Relaxed structures: Zr4Co7Ge6

In Zr4Co7Ge6, one Co atom in 14 (6-fold site) was replaced by Al or Ga. All runs used one cell of 34 atoms, in which the atoms and the lattice relaxed.

Al substituting for Co (6-fold site) in Zr4Co7Ge6 (Im-3m), 1 in 14, relaxed in r2SCAN:
{"group": "Pm-3m", "cell": {"a": 7.882}, "sites": [["Al", "1a", 0, 0, 0], ["Co", "1b", 0.5, 0.5, 0.5], ["Co", "12h", 0, 0.2512, 0.5], ["Ge", "6e", 0, 0, 0.3316], ["Ge", "6f", 0.1789, 0.5, 0.5], ["Zr", "8g", 0.251, 0.251, 0.251]]}

Al substituting for Co (6-fold site) in Zr4Co7Ge6 (Im-3m), 1 in 14, relaxed in PBEsol:
{"group": "Pm-3m", "cell": {"a": 7.84}, "sites": [["Al", "1a", 0, 0, 0], ["Co", "1b", 0.5, 0.5, 0.5], ["Co", "12h", 0, 0.2515, 0.5], ["Ge", "6e", 0, 0, 0.3307], ["Ge", "6f", 0.1805, 0.5, 0.5], ["Zr", "8g", 0.2508, 0.2508, 0.2508]]}

Al substituting for Co (6-fold site) in Zr4Co7Ge6 (Im-3m), 1 in 14, relaxed in HISS:
{"group": "Pm-3m", "cell": {"a": 7.81}, "sites": [["Al", "1a", 0, 0, 0], ["Co", "1b", 0.5, 0.5, 0.5], ["Co", "12h", 0, 0.2497, 0.5], ["Ge", "6e", 0, 0, 0.3318], ["Ge", "6f", 0.177, 0.5, 0.5], ["Zr", "8g", 0.2506, 0.2506, 0.2506]]}

Al substituting for Co (6-fold site) in Zr4Co7Ge6 (Im-3m), 1 in 14, relaxed in HSE06:
{"group": "Pm-3m", "cell": {"a": 7.849}, "sites": [["Al", "1a", 0, 0, 0], ["Co", "1b", 0.5, 0.5, 0.5], ["Co", "12h", 0, 0.2509, 0.5], ["Ge", "6e", 0, 0, 0.332], ["Ge", "6f", 0.1787, 0.5, 0.5], ["Zr", "8g", 0.2504, 0.2504, 0.2504]]}

Ga substituting for Co (6-fold site) in Zr4Co7Ge6 (Im-3m), 1 in 14, relaxed in r2SCAN:
{"group": "Pm-3m", "cell": {"a": 7.889}, "sites": [["Co", "1b", 0.5, 0.5, 0.5], ["Co", "12h", 0, 0.2513, 0.5], ["Ga", "1a", 0, 0, 0], ["Ge", "6e", 0, 0, 0.3331], ["Ge", "6f", 0.1787, 0.5, 0.5], ["Zr", "8g", 0.2522, 0.2522, 0.2522]]}

Ga substituting for Co (6-fold site) in Zr4Co7Ge6 (Im-3m), 1 in 14, relaxed in PBEsol:
{"group": "Pm-3m", "cell": {"a": 7.845}, "sites": [["Co", "1b", 0.5, 0.5, 0.5], ["Co", "12h", 0, 0.2516, 0.5], ["Ga", "1a", 0, 0, 0], ["Ge", "6e", 0, 0, 0.332], ["Ge", "6f", 0.1804, 0.5, 0.5], ["Zr", "8g", 0.2519, 0.2519, 0.2519]]}

Ga substituting for Co (6-fold site) in Zr4Co7Ge6 (Im-3m), 1 in 14, relaxed in HISS:
{"group": "Pm-3m", "cell": {"a": 7.817}, "sites": [["Co", "1b", 0.5, 0.5, 0.5], ["Co", "12h", 0, 0.2504, 0.5], ["Ga", "1a", 0, 0, 0], ["Ge", "6e", 0, 0, 0.3342], ["Ge", "6f", 0.1771, 0.5, 0.5], ["Zr", "8g", 0.2518, 0.2518, 0.2518]]}

Ga substituting for Co (6-fold site) in Zr4Co7Ge6 (Im-3m), 1 in 14, relaxed in HSE06:
{"group": "Pm-3m", "cell": {"a": 7.856}, "sites": [["Co", "1b", 0.5, 0.5, 0.5], ["Co", "12h", 0, 0.2511, 0.5], ["Ga", "1a", 0, 0, 0], ["Ge", "6e", 0, 0, 0.3338], ["Ge", "6f", 0.1784, 0.5, 0.5], ["Zr", "8g", 0.2518, 0.2518, 0.2518]]}
